Relaxed structures from a DFT study of Sb on Se's site in GeSe (Pnma)

They can include metastable forms and reference structures, such as a clean host or a free molecule. Learned potentials proposed many of the starting structures, and made any amorphous part.

A periodic cell (Ge24SbSe23, charge -1), relaxed in r2SCAN+rVV10:
48
Lattice="0 -3.7969 -9.0978 0 -11.3908 0 -10.9665 0 -4.5489" pbc="T T T"
Ge -9.608 -14.211 -13.078
Se -9.282 -8.512 -11.497
Se -9.21 -4.756 -11.471
Se -9.229 -12.287 -11.439
Ge -6.746 -12.217 -10.818
Ge -6.821 -8.494 -10.808
Ge -6.715 -4.763 -10.828
Ge -1.306 -12.367 -9.588
Ge -1.35 -8.56 -9.582
Ge -1.33 -4.774 -9.59
Se -7.183 -10.359 -9.142
Se -7.166 -6.638 -9.138
Se -3.781 -12.373 -9.018
Se -3.822 -8.609 -9.002
Se -3.797 -4.821 -9.022
Sb -7.029 -2.798 -9.025
Ge -9.671 -10.432 -8.579
Ge -9.66 -6.63 -8.591
Ge -9.671 -2.828 -8.585
Ge -4.255 -2.92 -7.397
Ge -4.135 -10.517 -7.317
Ge -4.143 -6.713 -7.327
Se -9.379 -12.292 -6.879
Se -9.346 -8.532 -6.905
Se -9.385 -4.747 -6.893
Se -1.65 -6.667 -6.755
Se -1.642 -10.466 -6.743
Se -1.663 -2.886 -6.741
Ge -6.881 -12.278 -6.378
Ge -6.887 -4.695 -6.408
Ge -6.857 -8.507 -6.318
Ge -1.271 -12.392 -5.072
Ge -1.305 -8.556 -5.08
Ge -1.298 -4.744 -5.063
Se -7.197 -6.603 -4.693
Se -7.135 -2.814 -4.727
Se -7.164 -10.396 -4.625
Se -3.762 -12.392 -4.479
Se -3.78 -8.585 -4.481
Se -3.78 -4.797 -4.49
Ge -9.627 -6.642 -4.064
Ge -9.592 -2.82 -4.072
Ge -4.157 -10.506 -2.824
Ge -4.151 -6.693 -2.803
Ge -4.195 -2.902 -2.826
Se -1.683 -10.469 -2.171
Se -1.662 -6.675 -2.162
Se -1.702 -2.877 -2.163

A periodic cell (Ge24SbSe23, charge +1), relaxed in r2SCAN+rVV10:
48
Lattice="0 -3.7969 -9.0978 0 -11.3908 0 -10.9665 0 -4.5489" pbc="T T T"
Se -9.397 -8.479 -11.589
Se -9.468 -4.724 -11.568
Se -9.278 -12.301 -11.511
Ge -6.93 -8.388 -10.975
Ge -6.809 -12.206 -10.852
Ge -7.187 -4.613 -10.685
Ge -1.312 -12.369 -9.594
Ge -1.322 -8.583 -9.589
Ge -1.346 -4.722 -9.605
Se -7.144 -10.271 -9.293
Se -7.324 -6.594 -9.204
Se -3.819 -4.789 -9.065
Se -3.793 -12.393 -9.016
Se -3.808 -8.585 -9.046
Sb -7.278 -2.559 -8.861
Ge -9.558 -10.479 -8.642
Ge -9.767 -6.758 -8.458
Ge -10.185 -3.102 -8.386
Ge -4.134 -10.479 -7.37
Ge -4.164 -6.688 -7.377
Ge -4.146 -2.921 -7.357
Se -8.931 -12.464 -7.127
Se -9.225 -8.649 -6.851
Se -1.659 -10.476 -6.76
Se -1.686 -6.667 -6.764
Se -9.346 -4.844 -6.789
Se -1.66 -2.88 -6.761
Ge -6.718 -4.635 -6.332
Ge -6.711 -8.497 -6.249
Ge -6.389 -12.245 -6.066
Ge -1.353 -12.358 -5.093
Ge -1.306 -8.568 -5.081
Ge -1.358 -4.777 -5.106
Se -7.137 -6.575 -4.657
Se -7.083 -2.804 -4.577
Se -3.818 -12.398 -4.454
Se -7.02 -10.362 -4.469
Se -3.773 -8.58 -4.477
Se -3.791 -4.788 -4.45
Ge -9.607 -2.824 -4.217
Ge -9.531 -10.368 -4.148
Ge -9.611 -6.639 -4.148
Ge -4.143 -10.461 -2.774
Ge -4.147 -6.718 -2.784
Ge -4.156 -2.919 -2.774
Se -1.642 -10.457 -2.211
Se -1.655 -6.679 -2.169
Se -1.633 -2.866 -2.197

A periodic cell (Ge24SbSe23, atomic moments summing to 0.6 μB), relaxed in r2SCAN+rVV10:
48
Lattice="0 -3.7969 -9.0978 0 -11.3908 0 -10.9665 0 -4.5489" pbc="T T T"
Se -9.142 -12.307 -11.459
Se -9.221 -8.518 -11.475
Se -9.123 -4.717 -11.455
Ge -6.663 -12.183 -10.781
Ge -6.757 -8.495 -10.758
Ge -6.623 -4.79 -10.771
Ge -1.332 -12.375 -9.62
Ge -1.358 -8.579 -9.6
Ge -1.367 -4.782 -9.603
Se -7.178 -10.357 -9.092
Se -7.182 -6.636 -9.095
Se -3.79 -12.41 -8.988
Se -3.812 -8.621 -8.977
Se -3.807 -4.816 -8.96
Sb -7.151 -2.789 -9.036
Ge -9.695 -10.421 -8.607
Ge -9.699 -6.617 -8.612
Ge -9.789 -2.819 -8.516
Ge -4.131 -10.532 -7.305
Ge -4.092 -6.737 -7.278
Ge -4.073 -2.92 -7.272
Se -9.458 -12.281 -6.869
Se -9.394 -8.516 -6.927
Se -9.444 -4.736 -6.88
Se -1.635 -10.477 -6.739
Se -1.589 -6.68 -6.742
Se -1.58 -2.88 -6.746
Ge -6.966 -12.315 -6.435
Ge -6.886 -8.47 -6.409
Ge -6.956 -4.634 -6.45
Ge -1.31 -8.573 -5.059
Ge -1.292 -4.756 -5.052
Ge -1.305 -12.368 -5.048
Se -7.169 -6.572 -4.755
Se -7.115 -10.394 -4.72
Se -7.138 -2.801 -4.735
Se -3.795 -12.401 -4.514
Se -3.796 -8.588 -4.506
Se -3.775 -4.801 -4.543
Ge -9.532 -10.423 -4.014
Ge -9.582 -6.645 -4.043
Ge -9.581 -2.816 -4.009
Ge -4.199 -10.503 -2.857
Ge -4.225 -2.92 -2.865
Ge -4.172 -6.691 -2.842
Se -1.734 -10.485 -2.186
Se -1.698 -6.68 -2.189
Se -1.753 -2.886 -2.165

A periodic cell (Ge24SbSe23, charge -1), relaxed in r2SCAN+rVV10:
48
Lattice="0 -3.7969 -9.0978 0 -11.3908 0 -10.9665 0 -4.5489" pbc="T T T"
Se -9.24 -12.285 -11.471
Se -9.281 -8.52 -11.514
Se -9.228 -4.758 -11.49
Ge -6.747 -12.188 -10.863
Ge -6.725 -4.785 -10.879
Ge -6.815 -8.496 -10.816
Ge -1.352 -8.568 -9.557
Ge -1.33 -12.383 -9.549
Ge -1.374 -4.769 -9.54
Se -7.2 -10.363 -9.152
Se -7.192 -6.633 -9.161
Se -3.829 -12.356 -9.072
Se -3.859 -4.844 -9.074
Sb -7.025 -2.796 -9.092
Se -3.841 -8.611 -9.026
Ge -9.688 -10.435 -8.592
Ge -9.693 -6.624 -8.598
Ge -9.67 -2.819 -8.583
Ge -4.47 -2.923 -7.518
Ge -4.172 -6.718 -7.352
Ge -4.151 -10.52 -7.341
Se -9.375 -12.298 -6.884
Se -9.349 -8.534 -6.923
Se -9.384 -4.734 -6.905
Se -1.643 -10.477 -6.807
Se -1.663 -6.661 -6.811
Se -1.712 -2.886 -6.795
Ge -6.888 -12.28 -6.374
Ge -6.862 -8.512 -6.354
Ge -6.894 -4.71 -6.4
Ge -1.227 -12.415 -5.153
Ge -1.255 -8.563 -5.156
Ge -1.26 -4.722 -5.14
Se -7.171 -10.394 -4.653
Se -7.18 -6.607 -4.712
Se -7.15 -2.824 -4.728
Se -3.707 -12.398 -4.483
Se -3.709 -8.589 -4.485
Se -3.725 -4.798 -4.5
Ge -9.625 -6.641 -4.089
Ge -9.608 -2.827 -4.089
Ge -9.632 -10.419 -4.003
Ge -4.096 -10.512 -2.836
Ge -4.073 -6.689 -2.812
Ge -4.132 -2.91 -2.834
Se -1.648 -10.472 -2.152
Se -1.607 -6.684 -2.148
Se -1.665 -2.88 -2.133

A periodic cell (Ge48SbSe47, atomic moments summing to 0.6 μB), relaxed in r2SCAN+rVV10:
96
Lattice="-10.9665 0 9.0978 10.9665 0 9.0978 0 11.3908 9.0978" pbc="T T T"
Se -1.615 0.95 2.321
Ge -1.346 2.831 4.035
Sb 3.851 0.969 4.62
Ge 1.324 4.796 5.073
Ge 1.195 0.964 5.216
Ge -4.183 0.95 6.298
Se 1.498 2.908 6.84
Se 1.594 6.678 6.782
Se -1.691 0.95 6.925
Se -1.649 4.742 6.892
Ge 3.996 2.842 7.28
Ge -1.411 2.852 8.615
Ge -1.362 6.646 8.587
Se 3.833 0.967 8.989
Se 3.85 4.755 9.039
Se -7.095 0.964 9.093
Se 7.099 2.847 9.141
Se -3.908 2.857 9.181
Se -3.867 6.656 9.152
Ge 1.324 0.966 9.62
Ge 1.349 4.777 9.632
Ge -9.58 0.97 9.681
Ge 1.358 8.572 9.668
Ge 6.843 0.952 10.847
Ge -4.124 8.551 10.846
Ge -4.149 0.948 10.884
Ge 6.838 4.738 10.854
Ge -4.152 4.76 10.876
Se 1.609 2.857 11.318
Se -1.633 0.951 11.427
Se -9.285 2.865 11.376
Se -1.625 4.759 11.427
Se 1.611 6.655 11.36
Se -1.613 8.556 11.428
Se 1.671 10.455 11.368
Ge 4.114 2.852 11.903
Ge -6.756 2.982 11.932
Ge 4.114 6.633 11.93
Ge -6.847 6.703 11.933
Ge 4.199 10.356 11.927
Ge -1.346 2.856 13.122
Ge -1.364 6.654 13.134
Ge -1.348 10.457 13.132
Se 3.85 0.966 13.616
Se 3.851 4.727 13.618
Se 3.841 8.497 13.649
Se -7.116 8.599 13.624
Se 7.109 2.846 13.705
Se -3.85 2.852 13.71
Se -7.119 4.831 13.652
Se 7.093 6.646 13.708
Se -3.871 6.65 13.702
Se -3.86 10.45 13.7
Ge 1.344 0.963 14.21
Ge 1.343 4.736 14.192
Ge 1.319 8.527 14.167
Ge -4.091 0.954 15.426
Ge 6.817 4.744 15.408
Ge -4.125 4.755 15.417
Ge -4.143 8.548 15.403
Ge 6.832 8.541 15.42
Se 1.619 2.856 15.911
Se 1.597 6.647 15.878
Se 1.5 10.414 15.936
Se -1.586 0.953 15.979
Se -1.62 4.752 15.975
Se 9.338 8.545 15.977
Se -1.644 8.551 15.989
Ge -6.865 6.66 16.449
Ge 4.105 6.664 16.444
Ge 3.998 10.49 16.376
Ge 4.125 2.865 16.483
Ge -6.84 10.456 16.483
Ge -1.354 2.857 17.687
Ge -1.365 6.647 17.688
Ge -1.403 10.437 17.714
Ge 9.605 10.439 17.689
Se 3.853 8.569 18.13
Se 3.849 4.782 18.157
Se -7.115 8.542 18.162
Se 7.092 10.45 18.237
Se -3.871 6.637 18.256
Se -3.901 10.434 18.281
Ge 1.353 8.547 18.729
Ge 1.353 4.751 18.77
Ge -4.149 8.53 19.979
Se 1.618 10.461 20.413
Se -1.615 4.738 20.533
Se 1.617 6.667 20.459
Se -1.624 8.538 20.535
Ge 4.122 10.475 21.005
Ge -1.365 6.641 22.238
Ge -1.352 10.441 22.228
Se -3.857 10.447 22.811
Ge 1.341 8.59 23.292
Se 1.619 10.465 25.015

A periodic cell (Ge48SbSe47, charge -1), relaxed in r2SCAN+rVV10:
96
Lattice="-10.9665 0 9.0978 10.9665 0 9.0978 0 11.3908 9.0978" pbc="T T T"
Se -1.608 0.952 2.324
Ge -1.333 2.841 4.026
Sb 3.974 0.959 4.64
Ge 1.31 0.956 5.132
Ge 1.342 4.768 5.071
Ge -4.167 0.949 6.276
Se 1.546 2.892 6.816
Se 1.606 6.669 6.763
Se -1.673 0.947 6.881
Se -1.652 4.748 6.87
Ge 4.045 2.858 7.29
Ge -1.38 2.848 8.571
Ge -1.369 6.655 8.562
Se 3.846 0.956 8.987
Se 3.841 4.772 9.05
Se -7.106 0.954 9.068
Se 7.122 2.84 9.139
Se -3.878 2.853 9.149
Se -3.865 6.662 9.128
Ge 1.353 0.956 9.59
Ge 1.352 4.768 9.616
Ge 1.336 8.561 9.637
Ge -9.601 0.956 9.654
Ge 6.856 0.95 10.836
Ge 6.841 4.734 10.827
Ge -4.159 4.753 10.842
Ge -4.127 8.559 10.832
Ge -4.143 0.948 10.851
Se 1.624 2.847 11.296
Se -9.305 2.863 11.333
Se 1.608 6.652 11.341
Se 1.659 10.44 11.332
Se -1.632 0.947 11.406
Se -1.631 4.756 11.399
Se -1.626 8.549 11.406
Ge 4.119 2.841 11.892
Ge -6.787 2.932 11.902
Ge 4.105 6.636 11.904
Ge -6.86 6.666 11.904
Ge 4.174 10.375 11.904
Ge -1.332 2.851 13.096
Ge -1.352 6.649 13.099
Ge -1.333 10.449 13.12
Se 3.834 0.952 13.591
Se -3.832 2.878 13.637
Se 3.842 4.729 13.592
Se -7.117 4.8 13.619
Se 3.848 8.5 13.618
Se -7.123 8.573 13.59
Se 7.113 2.845 13.684
Se 7.11 6.637 13.682
Se -3.856 6.653 13.68
Se -3.853 10.446 13.684
Ge 1.32 0.953 14.191
Ge 1.342 4.731 14.171
Ge 1.342 8.538 14.172
Ge -4.302 0.95 15.263
Ge -4.128 4.744 15.372
Ge 6.822 4.745 15.382
Ge -4.143 8.544 15.379
Ge 6.836 8.545 15.372
Se -1.657 0.95 15.927
Se 1.619 2.845 15.886
Se -1.629 4.738 15.947
Se 1.607 6.632 15.859
Se 1.548 10.412 15.916
Se -1.65 8.544 15.967
Se 9.334 8.548 15.95
Ge 4.109 6.649 16.439
Ge -6.858 6.653 16.442
Ge 4.049 10.448 16.388
Ge 4.123 2.85 16.457
Ge -6.84 10.448 16.46
Ge -1.345 2.816 17.623
Ge 9.62 10.473 17.623
Ge -1.368 6.634 17.656
Ge -1.381 10.441 17.674
Se 3.838 4.759 18.131
Se -7.129 8.54 18.136
Se 3.845 8.53 18.147
Se -3.866 6.632 18.223
Se -3.879 10.436 18.246
Se 7.122 10.45 18.237
Ge 1.337 4.739 18.734
Ge 1.355 8.531 18.713
Ge -4.158 8.535 19.939
Se 1.61 6.648 20.437
Se 1.626 10.453 20.392
Se -1.627 4.74 20.506
Se -1.633 8.534 20.499
Ge 4.12 10.459 20.984
Ge -1.353 6.64 22.197
Ge -1.334 10.438 22.199
Se -3.835 10.412 22.735
Ge 1.344 8.568 23.269
Se 1.623 10.453 24.984

A periodic cell (Ge48SbSe47, charge +1), relaxed in r2SCAN+rVV10:
96
Lattice="-10.9665 0 9.0978 10.9665 0 9.0978 0 11.3908 9.0978" pbc="T T T"
Se -1.67 0.944 2.298
Ge -1.384 2.844 3.994
Sb 3.763 1.204 4.846
Ge 1.401 4.738 5.001
Ge 0.801 0.768 5.22
Ge -4.141 0.946 6.267
Se 1.938 2.699 6.511
Se 1.646 6.602 6.781
Se -1.612 0.944 6.893
Se -1.592 4.727 6.851
Ge 4.582 2.859 7.586
Ge -1.35 6.653 8.536
Ge -1.372 2.871 8.598
Se -7.131 0.948 9.092
Se 3.921 0.906 9.068
Se -3.871 2.847 9.125
Se 3.888 4.798 9.133
Se -3.854 6.642 9.105
Se 7.088 2.86 9.183
Ge -9.627 0.987 9.63
Ge 1.398 0.971 9.593
Ge 1.376 4.703 9.604
Ge 1.326 8.511 9.579
Ge 6.789 0.911 10.84
Ge -4.131 0.959 10.846
Ge -4.14 4.749 10.821
Ge -4.152 8.531 10.808
Ge 6.825 4.782 10.886
Se 1.631 2.835 11.325
Se -9.328 2.874 11.346
Se 1.581 6.618 11.296
Se 1.503 10.424 11.302
Se -1.626 0.948 11.398
Se -1.625 4.748 11.386
Se -1.641 8.537 11.398
Ge -6.858 6.736 11.842
Ge 4.126 2.846 11.916
Ge -6.834 2.95 11.907
Ge 4.081 6.629 11.869
Ge 3.853 10.523 12.114
Ge -1.333 2.851 13.085
Ge -1.359 6.638 13.097
Ge -1.417 10.433 13.081
Se -7.086 4.864 13.535
Se 3.845 0.955 13.615
Se 3.844 4.752 13.593
Se 3.765 8.527 13.598
Se -7.13 8.574 13.594
Se 7.1 2.847 13.682
Se -3.832 2.852 13.686
Se -3.862 6.644 13.679
Se 7.1 6.65 13.699
Se -3.89 10.435 13.688
Ge 1.339 0.943 14.188
Ge 1.344 4.723 14.175
Ge 1.258 8.47 14.217
Ge -4.082 0.974 15.412
Ge 6.862 4.748 15.401
Ge -4.122 4.754 15.371
Ge -4.147 8.529 15.395
Ge 6.823 8.554 15.394
Se 1.627 2.842 15.887
Se 1.6 6.601 15.893
Se 9.328 8.553 15.942
Se 1.55 10.358 15.932
Se -1.581 0.959 15.957
Se -1.636 4.755 15.965
Se -1.649 8.537 15.97
Ge 4.116 10.458 16.39
Ge 4.12 2.845 16.482
Ge 4.111 6.639 16.459
Ge -6.825 6.674 16.494
Ge -6.86 10.459 16.477
Ge -1.348 2.859 17.643
Ge -1.374 6.648 17.68
Ge -1.365 10.403 17.698
Ge 9.621 10.44 17.657
Se 3.838 8.54 18.135
Se 3.831 4.751 18.161
Se -7.132 8.577 18.197
Se -3.866 10.45 18.233
Se 7.114 10.435 18.216
Se -3.881 6.659 18.261
Ge 1.33 4.761 18.736
Ge 1.343 8.552 18.702
Ge -4.163 8.569 19.95
Se 1.599 6.674 20.424
Se 1.612 10.466 20.388
Se -1.636 4.754 20.513
Se -1.663 8.557 20.531
Ge 4.112 10.462 20.998
Ge -1.367 6.659 22.226
Ge -1.39 10.457 22.219
Se -3.908 10.479 22.797
Ge 1.346 8.529 23.296
Se 1.617 10.438 24.991

A periodic cell (Ge48SbSe47, charge -1), relaxed in r2SCAN+rVV10:
96
Lattice="-10.9665 0 9.0978 10.9665 0 9.0978 0 11.3908 9.0978" pbc="T T T"
Se -1.591 0.949 2.324
Ge -1.334 2.838 4.03
Sb 3.981 0.956 4.602
Ge 1.315 0.957 5.149
Ge 1.35 4.762 5.064
Ge -4.16 0.948 6.28
Se 1.553 2.892 6.825
Se 1.604 6.658 6.76
Se -1.658 0.948 6.88
Se -1.634 4.751 6.866
Ge 4.053 2.86 7.306
Ge -1.374 2.853 8.574
Ge -1.365 6.665 8.558
Se 3.855 0.958 9.007
Se -7.091 0.955 9.069
Se 7.125 2.835 9.13
Se -3.88 2.853 9.144
Se 3.857 4.768 9.055
Se -3.867 6.668 9.119
Ge -9.594 0.956 9.643
Ge 1.354 0.954 9.599
Ge 1.358 4.765 9.623
Ge 1.339 8.556 9.63
Ge 6.871 0.95 10.836
Ge 6.854 4.723 10.827
Ge -4.149 4.757 10.839
Ge -4.112 8.563 10.83
Ge -4.131 0.947 10.852
Se 1.62 2.846 11.309
Se -9.309 2.865 11.328
Se 1.608 6.654 11.344
Se 1.651 10.436 11.33
Se -1.616 0.947 11.401
Se -1.617 4.758 11.399
Se -1.607 8.555 11.407
Ge 4.123 2.838 11.9
Ge -6.79 2.947 11.88
Ge 4.111 6.633 11.904
Ge -6.853 6.672 11.906
Ge 4.171 10.362 11.873
Ge -1.339 2.846 13.105
Ge -1.348 6.652 13.101
Ge -1.333 10.449 13.129
Se 3.836 0.954 13.606
Se -3.85 2.886 13.61
Se 3.858 4.728 13.603
Se -7.104 4.803 13.618
Se 3.86 8.502 13.614
Se -7.109 8.576 13.599
Se 7.107 2.843 13.684
Se 7.107 6.631 13.681
Se -3.856 6.653 13.677
Se -3.86 10.445 13.68
Ge 1.309 0.955 14.204
Ge 1.351 4.735 14.17
Ge 1.35 8.541 14.168
Ge -4.382 0.943 15.209
Ge -4.119 4.741 15.367
Ge 6.833 4.742 15.388
Ge -4.13 8.543 15.382
Ge 6.846 8.546 15.367
Se -1.655 0.946 15.913
Se 1.618 2.85 15.893
Se -1.616 4.735 15.932
Se 1.604 6.638 15.861
Se 9.35 8.556 15.935
Se 1.561 10.412 15.923
Se -1.631 8.541 15.964
Ge -6.857 6.649 16.435
Ge 4.111 6.65 16.43
Ge 4.065 10.447 16.409
Ge 4.127 2.852 16.455
Ge -6.84 10.448 16.455
Ge -1.337 2.799 17.603
Ge 9.632 10.486 17.609
Ge -1.363 6.624 17.653
Ge -1.378 10.437 17.678
Se 3.853 4.766 18.13
Se -7.119 8.534 18.133
Se -3.865 6.619 18.214
Se 3.861 8.529 18.151
Se -3.882 10.434 18.243
Se 7.126 10.45 18.235
Ge 1.343 4.743 18.726
Ge 1.362 8.532 18.718
Ge -4.142 8.525 19.938
Se 1.612 6.646 20.44
Se 1.622 10.449 20.404
Se -1.608 4.734 20.503
Se -1.61 8.532 20.491
Ge 4.125 10.466 20.992
Ge -1.351 6.638 22.195
Ge -1.338 10.438 22.204
Se -3.85 10.4 22.708
Ge 1.35 8.567 23.269
Se 1.616 10.45 24.992

A periodic cell (Ge24SbSe23, charge +1), relaxed in r2SCAN+rVV10:
48
Lattice="0 -3.7969 -9.0978 0 -11.3908 0 -10.9665 0 -4.5489" pbc="T T T"
Se -9.112 -12.301 -11.526
Se -9.197 -8.504 -11.502
Se -9.097 -4.658 -11.453
Ge -6.631 -12.168 -10.761
Ge -6.733 -8.468 -10.723
Ge -6.598 -4.78 -10.729
Ge -1.384 -12.384 -9.614
Ge -1.386 -8.601 -9.585
Ge -1.405 -4.775 -9.585
Se -7.219 -10.353 -9.086
Se -7.242 -6.605 -9.063
Sb -7.302 -2.769 -9.054
Se -3.84 -12.423 -9.003
Se -3.836 -8.629 -8.984
Se -3.849 -4.821 -8.972
Ge -9.751 -10.386 -8.619
Ge -9.782 -6.617 -8.6
Ge -9.948 -2.802 -8.462
Ge -4.124 -10.54 -7.306
Ge -4.081 -6.745 -7.277
Ge -4.06 -2.932 -7.27
Se -9.534 -12.26 -6.863
Se -9.414 -8.489 -6.912
Se -9.503 -4.708 -6.855
Se -1.618 -10.498 -6.772
Se -1.568 -6.691 -6.769
Se -1.571 -2.877 -6.787
Ge -7.064 -12.341 -6.478
Ge -6.88 -8.442 -6.466
Ge -7.031 -4.567 -6.485
Ge -1.287 -12.377 -5.086
Ge -1.288 -8.589 -5.09
Ge -1.248 -4.755 -5.105
Se -7.083 -10.416 -4.786
Se -7.12 -6.505 -4.81
Se -7.14 -2.775 -4.747
Se -3.726 -4.806 -4.574
Se -3.772 -12.419 -4.535
Se -3.78 -8.603 -4.54
Ge -9.516 -10.419 -4.07
Ge -9.554 -6.636 -4.075
Ge -9.584 -2.8 -3.991
Ge -4.203 -10.517 -2.889
Ge -4.177 -6.703 -2.894
Ge -4.202 -2.946 -2.894
Se -1.76 -10.491 -2.183
Se -1.733 -6.69 -2.187
Se -1.772 -2.894 -2.135

A periodic cell (Ge24SbSe23, charge +1), relaxed in r2SCAN+rVV10:
48
Lattice="0 -3.7969 -9.0978 0 -11.3908 0 -10.9665 0 -4.5489" pbc="T T T"
Se -9.325 -12.3 -11.596
Se -9.361 -8.524 -11.621
Se -9.355 -4.759 -11.621
Ge -6.938 -8.504 -10.897
Ge -6.924 -12.265 -10.821
Ge -7.008 -4.76 -10.788
Ge -1.38 -12.409 -9.584
Ge -1.402 -8.627 -9.564
Ge -1.356 -4.783 -9.592
Se -7.291 -10.374 -9.239
Se -7.339 -6.662 -9.224
Se -3.887 -8.635 -9.054
Se -3.836 -4.836 -9.067
Se -3.861 -12.433 -9.035
Sb -7.306 -2.784 -9.017
Ge -9.747 -10.486 -8.526
Ge -9.802 -6.716 -8.477
Ge -10.095 -2.968 -8.34
Ge -4.193 -10.531 -7.363
Ge -4.193 -6.723 -7.386
Ge -4.155 -2.956 -7.367
Se -9.215 -12.382 -6.9
Se -1.693 -10.523 -6.791
Se -9.257 -8.602 -6.848
Se -1.704 -6.71 -6.793
Se -9.279 -4.821 -6.837
Se -1.668 -2.941 -6.803
Ge -6.639 -4.675 -6.354
Ge -6.642 -12.313 -6.293
Ge -6.72 -8.523 -6.29
Ge -1.311 -12.418 -5.138
Ge -1.329 -8.614 -5.121
Ge -1.334 -4.824 -5.127
Se -7.123 -6.604 -4.686
Se -7.078 -2.822 -4.667
Se -7.073 -10.41 -4.581
Se -3.766 -12.455 -4.503
Se -3.786 -8.65 -4.495
Se -3.788 -4.864 -4.48
Ge -9.548 -10.415 -4.186
Ge -9.589 -6.619 -4.22
Ge -9.581 -2.846 -4.234
Ge -4.145 -10.566 -2.817
Ge -4.173 -6.785 -2.807
Ge -4.165 -2.961 -2.825
Se -1.666 -10.503 -2.196
Se -1.696 -6.722 -2.165
Se -1.674 -2.917 -2.172

A periodic cell (Ge24SbSe23, charge +1), relaxed in r2SCAN+rVV10:
48
Lattice="0 -3.7969 -9.0978 0 -11.3908 0 -10.9665 0 -4.5489" pbc="T T T"
Ge -9.601 -6.583 -13.008
Se -9.045 -12.311 -11.484
Se -9.156 -8.509 -11.45
Se -9.005 -4.662 -11.396
Ge -6.539 -12.164 -10.719
Ge -6.669 -8.456 -10.711
Ge -6.443 -4.756 -10.651
Ge -1.366 -12.388 -9.654
Ge -1.373 -8.583 -9.612
Ge -1.409 -4.786 -9.615
Se -7.133 -10.34 -9.06
Se -3.801 -12.414 -8.979
Se -3.805 -8.623 -8.965
Se -7.135 -6.597 -9.023
Sb -7.173 -2.736 -8.972
Se -3.832 -4.83 -8.934
Ge -9.677 -10.383 -8.666
Ge -9.689 -6.607 -8.659
Ge -9.837 -2.801 -8.538
Ge -4.095 -10.524 -7.285
Ge -4.053 -2.924 -7.251
Ge -4.066 -6.76 -7.244
Se -9.408 -8.491 -6.952
Se -9.55 -12.266 -6.897
Se -9.508 -4.703 -6.895
Se -1.574 -2.882 -6.758
Se -1.61 -10.493 -6.729
Se -1.563 -6.693 -6.726
Ge -7.111 -12.361 -6.451
Ge -6.894 -8.453 -6.459
Ge -7.056 -4.6 -6.453
Ge -1.297 -4.753 -5.055
Ge -1.329 -12.385 -5.041
Ge -1.325 -8.589 -5.035
Se -7.102 -10.431 -4.792
Se -7.142 -6.534 -4.79
Se -7.163 -2.788 -4.735
Se -3.839 -12.412 -4.563
Se -3.795 -4.805 -4.587
Se -3.834 -8.604 -4.542
Ge -9.52 -10.439 -3.995
Ge -9.565 -6.646 -4.022
Ge -4.257 -10.517 -2.896
Ge -4.215 -6.698 -2.891
Ge -4.272 -2.93 -2.912
Se -1.805 -10.498 -2.2
Se -1.761 -6.679 -2.203
Se -1.827 -2.894 -2.16

A periodic cell (Ge24SbSe23, charge +1), relaxed in HSE06:
48
Lattice="0 -3.7969 -9.0978 0 -11.3908 0 -10.9665 0 -4.5489" pbc="T T T"
Se -9.385 -8.481 -11.58
Se -9.471 -4.723 -11.552
Se -9.27 -12.277 -11.5
Ge -6.925 -8.384 -10.96
Ge -6.804 -12.199 -10.855
Ge -7.194 -4.597 -10.66
Ge -1.315 -12.374 -9.605
Ge -1.315 -8.589 -9.6
Ge -1.336 -4.719 -9.609
Se -7.148 -10.274 -9.286
Se -7.32 -6.584 -9.184
Se -3.79 -8.579 -9.06
Se -3.798 -4.795 -9.069
Se -3.789 -12.395 -9.024
Sb -7.246 -2.527 -8.823
Ge -9.56 -10.48 -8.652
Ge -9.752 -6.749 -8.451
Ge -10.183 -3.103 -8.384
Ge -4.12 -10.477 -7.386
Ge -4.159 -6.692 -7.387
Ge -4.133 -2.923 -7.365
Se -8.918 -12.482 -7.163
Se -9.237 -8.655 -6.855
Se -1.66 -10.476 -6.76
Se -1.693 -6.674 -6.761
Se -9.347 -4.834 -6.787
Se -1.654 -2.89 -6.766
Ge -6.745 -4.645 -6.32
Ge -6.745 -8.498 -6.236
Ge -6.405 -12.254 -6.053
Ge -1.365 -12.365 -5.106
Ge -1.319 -8.573 -5.08
Ge -1.378 -4.786 -5.111
Se -7.158 -6.576 -4.65
Se -7.088 -2.816 -4.572
Se -3.825 -12.386 -4.469
Se -7.022 -10.364 -4.472
Se -3.778 -8.585 -4.49
Se -3.802 -4.797 -4.473
Ge -9.601 -2.822 -4.192
Ge -9.523 -10.362 -4.106
Ge -9.623 -6.635 -4.139
Ge -4.143 -10.458 -2.78
Ge -4.14 -6.719 -2.798
Ge -4.139 -2.918 -2.803
Se -1.654 -10.462 -2.214
Se -1.658 -6.682 -2.176
Se -1.627 -2.864 -2.202

A periodic cell (Ge24SbSe23, net moment 1 μB), relaxed in HSE06:
48
Lattice="0 -3.7969 -9.0978 0 -11.3908 0 -10.9665 0 -4.5489" pbc="T T T"
Se -9.137 -12.302 -11.458
Se -9.223 -8.518 -11.482
Se -9.125 -4.711 -11.448
Ge -6.672 -12.185 -10.768
Ge -6.641 -4.797 -10.773
Ge -6.781 -8.489 -10.734
Ge -1.34 -12.379 -9.628
Ge -1.357 -8.584 -9.601
Ge -1.369 -4.781 -9.609
Se -7.178 -10.363 -9.081
Se -7.188 -6.622 -9.081
Se -3.793 -12.415 -8.998
Se -3.808 -8.62 -8.989
Se -3.807 -4.817 -8.977
Sb -7.162 -2.797 -9.043
Ge -9.681 -10.416 -8.601
Ge -9.691 -6.621 -8.605
Ge -9.786 -2.813 -8.493
Ge -4.124 -10.529 -7.316
Ge -4.088 -6.733 -7.292
Ge -4.079 -2.925 -7.288
Se -9.446 -12.277 -6.862
Se -9.378 -8.514 -6.925
Se -9.435 -4.736 -6.876
Se -1.642 -10.483 -6.739
Se -1.597 -6.68 -6.74
Se -1.594 -2.874 -6.746
Ge -6.963 -12.309 -6.419
Ge -6.879 -8.473 -6.391
Ge -6.958 -4.635 -6.432
Ge -1.314 -8.577 -5.065
Ge -1.292 -4.757 -5.061
Ge -1.312 -12.369 -5.049
Se -7.12 -10.394 -4.706
Se -7.175 -6.568 -4.743
Se -7.153 -2.793 -4.727
Se -3.762 -4.802 -4.557
Se -3.789 -12.405 -4.522
Se -3.79 -8.592 -4.516
Ge -9.534 -10.416 -4.008
Ge -9.587 -6.649 -4.044
Ge -9.589 -2.807 -4.004
Ge -4.186 -10.508 -2.868
Ge -4.158 -6.689 -2.862
Ge -4.205 -2.929 -2.881
Se -1.732 -10.486 -2.193
Se -1.697 -6.681 -2.192
Se -1.749 -2.892 -2.165
